Relaxed structures: GeBiSbTe4

In GeBiSbTe4, every Te atom was replaced by S or Se. Each began in the structure of GeBiSbTe4, and the atoms and the lattice relaxed within its symmetry.

GeBiSbS4 (R3m), relaxed in rev-vdW-DF2 (Quantum ESPRESSO):
{"group": "R3m", "cell": {"a": 3.932, "c": 37.191}, "sites": [["Bi", "3a", 0, 0, 0.5752], ["Ge", "3a", 0, 0, 0.0012], ["S", "3a", 0, 0, 0.1293], ["S", "3a", 0, 0, 0.2935], ["S", "3a", 0, 0, 0.7085], ["S", "3a", 0, 0, 0.8679], ["Sb", "3a", 0, 0, 0.4244]]}

GeBiSbSe4 (R3m), relaxed in rev-vdW-DF2 (Quantum ESPRESSO):
{"group": "R3m", "cell": {"a": 4.077, "c": 38.642}, "sites": [["Bi", "3a", 0, 0, 0.4248], ["Ge", "3a", 0, 0, 0.9989], ["Sb", "3a", 0, 0, 0.5756], ["Se", "3a", 0, 0, 0.1335], ["Se", "3a", 0, 0, 0.2915], ["Se", "3a", 0, 0, 0.7067], ["Se", "3a", 0, 0, 0.8689]]}
